Computed properties of Ru2CuAl3 (Pmma)

The starting structure is that of RuAl (Pm-3m), with 1/3 of the Ru replaced by Cu in one ordered arrangement.

Method
Structure relaxed by r2SCAN in our DFT code. Also run on that structure: the hybrid HSE06 (our DFT code). Relaxed separately: PBEsol (our DFT code) and the machine-learned potential PET-OMAD-S.

Computing times, on virtual CPUs of a shared AMD EPYC server
Method | k-points | One run
r2SCAN (our DFT code) | 8×11×3 | 52 s on 1 CPU
r2SCAN (VASP) | 8×11×3 | not given
PBEsol (our DFT code) | 8×11×3 | 44 s on 1 CPU
r2SCAN+SOC (our DFT code) | 8×11×3 | 82 s on 2 CPUs
MS1 (VASP) | 8×11×3 | not given
HSE06 (our DFT code) | 8×10×3 | 54 s on 6 CPUs
HSE12s (our DFT code) | 8×10×3 | 63 s on 6 CPUs
PET-OMAD-S | n/a | under 1 s on 1 CPU
One run is the wall time to compute the 12-atom cell from scratch, at fixed geometry with those k-points, plus any analysis of its bands, orbitals and charges, which differs between methods.

HSE06 tends to make a metal's bands too wide and its moments too large, so a GGA is often nearer to measurement. The density of states is a broadened average over interpolated bands, and can be 20% or more from the value at the Fermi level itself.

Structure
data_Ru2CuAl3
_symmetry_space_group_name_H-M 'Pmma'
_symmetry_Int_Tables_number 51
_cell_length_a 4.158
_cell_length_b 3.01
_cell_length_c 12.643
_cell_angle_alpha 90
_cell_angle_beta 90
_cell_angle_gamma 90
loop_
_atom_site_label
_atom_site_fract_x
_atom_site_fract_y
_atom_site_fract_z
Al1 0.25 0 0.0832
Al2 0.25 0 0.7429
Al3 0.25 0 0.4144
Cu1 0.75 0.5 0.0866
Ru1 0.25 0.5 0.2413
Ru2 0.25 0.5 0.5821

Properties
Method | Formation energy (eV/atom) | Volume per atom (Å³) | Density of states within 0.4 eV of E_F (states/eV per atom) | Highest phonon at Γ (cm⁻¹)
r2SCAN | −0.616 | 13.19 | 0.51 | n/a
HSE06 | n/a | n/a | 0.34 | n/a
PBEsol | −0.548 | 13.11 | 0.54 | 369
PET-OMAD-S | −0.555 | 13.06 | n/a | 365

It has no band gap in r2SCAN, and the states at the Fermi level are mainly Ru d. It has none in HSE06 or HSE12s either.

Stability
At 0 K, PBEsol finds it unstable against strain.